Relaxed structures: ScVAu4

Films of ScVAu4 were cut with (110) or (101) faces. Each has the bulk's composition, and bare surfaces. The in-plane lattice was held at the bulk's, and all atoms relaxed.

ScVAu4 (P4/mmm), spin-polarized, relaxed in PBEsol:
{"group": "P4/mmm", "cell": {"a": 3.437, "c": 8.545}, "sites": [["Au", "2g", 0, 0, 0.3414], ["Au", "2h", 0.5, 0.5, 0.1697], ["Sc", "1a", 0, 0, 0], ["V", "1d", 0.5, 0.5, 0.5]]}

The (110) surface of ScVAu4 (P4/mmm), 9.7 Å film, spin-polarized, relaxed in r2SCAN:
24
Lattice="8.6535 0 0 0 4.9224 0 0 0 20.2898" pbc="T T F"
Au 1.458 0 6.439
Au 7.196 0 6.439
Sc 0 2.461 6.364
Au 2.947 2.461 6.434
Au 5.707 2.461 6.434
V 4.327 0 6.598
Sc 0 0 8.869
Au 1.418 2.461 8.881
V 4.327 2.461 8.898
Au 7.235 2.461 8.881
Au 2.939 0 8.983
Au 5.715 0 8.983
Au 2.939 2.461 11.307
Au 5.715 2.461 11.307
Au 1.418 0 11.409
V 4.327 0 11.392
Au 7.235 0 11.409
Sc 0 2.461 11.421
V 4.327 2.461 13.692
Sc 0 0 13.926
Au 2.947 0 13.856
Au 5.707 0 13.856
Au 1.458 2.461 13.851
Au 7.196 2.461 13.851

The (110) surface of ScVAu4 (P4/mmm), 9.7 Å film, spin-polarized, relaxed in PBEsol:
24
Lattice="8.5448 0 0 0 4.8601 0 0 0 20.2898" pbc="T T F"
Sc 0 2.43 6.345
Au 1.458 0 6.499
Au 7.087 0 6.499
Au 2.914 2.43 6.479
Au 5.631 2.43 6.479
V 4.272 0 6.73
Sc 0 0 8.886
Au 1.405 2.43 8.868
V 4.272 2.43 8.851
Au 7.14 2.43 8.868
Au 2.906 0 9.044
Au 5.639 0 9.044
Au 2.906 2.43 11.246
Au 5.639 2.43 11.246
Au 1.405 0 11.422
V 4.272 0 11.439
Au 7.14 0 11.422
Sc 0 2.43 11.404
V 4.272 2.43 13.56
Au 2.914 0 13.811
Au 5.631 0 13.811
Au 1.458 2.43 13.791
Au 7.087 2.43 13.791
Sc 0 0 13.945

The (101) surface of ScVAu4 (P4/mmm), 12.8 Å film, spin-polarized, relaxed in r2SCAN:
24
Lattice="9.3273 0 0 0 3.4807 0 0 0 24.7424" pbc="T T F"
Au 5.085 0 6.512
Au 0.66 1.74 6.478
Sc 8.093 0 7.419
V 3.385 1.74 7.695
Au 6.099 1.74 8.516
Au 1.464 0 8.621
Au 4.019 0 9.73
Au 8.733 1.74 9.663
Sc 6.727 0 10.725
V 2.056 1.74 10.765
Au 0.136 0 11.848
Au 4.74 1.74 11.872
Au 2.7 0 12.895
Au 7.423 1.74 12.871
Sc 5.436 0 14.017
V 0.78 1.74 13.977
Au 8.144 0 15.012
Au 3.431 1.74 15.079
Au 1.372 0 16.121
Au 6.064 1.74 16.226
V 8.778 1.74 17.047
Sc 4.071 0 17.324
Au 7.078 0 18.23
Au 2.176 1.74 18.264

The (101) surface of ScVAu4 (P4/mmm), 12.8 Å film, spin-polarized, relaxed in PBEsol:
24
Lattice="9.21 0 0 0 3.4366 0 0 0 24.7424" pbc="T T F"
Au 4.942 0 6.597
Au 0.717 1.718 6.558
Sc 7.986 0 7.439
V 3.327 1.718 7.781
Au 6.005 1.718 8.55
Au 1.423 0 8.697
Au 8.613 1.718 9.688
Au 3.955 0 9.783
Sc 6.637 0 10.733
V 2.031 1.718 10.798
Au 0.14 0 11.848
Au 4.668 1.718 11.891
Au 2.66 0 12.895
Au 7.342 1.718 12.851
V 0.769 1.718 13.945
Sc 5.373 0 14.01
Au 8.055 0 14.96
Au 3.397 1.718 15.054
Au 1.377 0 16.046
Au 6.005 1.718 16.193
V 8.684 1.718 16.961
Sc 4.025 0 17.304
Au 7.068 0 18.145
Au 2.083 1.718 18.185
